Computed properties of Ag2SnSi3As6 (P1)

This crystal was modelled from AgSn2As3 (Cc) by replacing 75% of the Sn by Si in an ordered pattern.

Structure relaxed by PBEsol in our DFT code. Relaxed separately: the machine-learned potential PET-MAD-S 1.6 and r2SCAN (our DFT code).

Computing times, on virtual CPUs of a shared Intel Xeon server
Method | k-points | One run
PBEsol (our DFT code) | 5×5×4 | 2.6 min on 2 CPUs
r2SCAN (our DFT code) | 5×5×4 | 2.2 min on 2 CPUs
HSE06 (VASP) | 3×3×2 | not given
PET-MAD-S 1.6 | n/a | under 1 s on 1 CPU
One run is the wall time to compute the 12-atom cell from scratch, at fixed geometry with those k-points, plus any analysis of its bands, orbitals and charges, which differs between methods.

data_Ag2SnSi3As6
_symmetry_space_group_name_H-M 'P1'
_symmetry_Int_Tables_number 1
_cell_length_a 6.972
_cell_length_b 6.983
_cell_length_c 6.999
_cell_angle_alpha 60.08
_cell_angle_beta 80.13
_cell_angle_gamma 70.74
loop_
_atom_site_label
_atom_site_fract_x
_atom_site_fract_y
_atom_site_fract_z
As1 0.889 0.4668 0.849
As2 0.3583 0.2918 0.1811
As3 0.3645 0.63 0.4883
As4 0.861 0.1327 0.4806
As5 0.8817 0.7772 0.1949
As6 0.3527 0.0176 0.8103
Ag1 0.9698 0.0917 0.8294
Ag2 0.5053 0.9244 0.156
Si1 0.4855 0.262 0.4898
Si2 0.9969 0.7444 0.5081
Si3 0.9942 0.4316 0.1793
Sn1 0.4868 0.6183 0.8332

Si has 4 As at 2.30 to 2.48 Å; Ag has 4 As at 2.49 to 2.56 Å; Sn has 4 As at 2.56 to 2.65 Å.

Property | PBEsol | PET-MAD-S 1.6 | r2SCAN
Formation energy (eV/atom) | 0.033 | −0.007 | −0.020
Volume per atom (Å³) | 23.24 | 23.67 | 23.52
Bulk modulus (GPa) | 65 | 59 | 65
Shear modulus (GPa) | 26 | 25 | 30
Debye temperature from elasticity (K) | 264 | 257 | 280

It has no band gap in PBEsol.

At 0 K, PBEsol finds no imaginary vibration at the zone centre. In PBEsol it is unstable against its elements.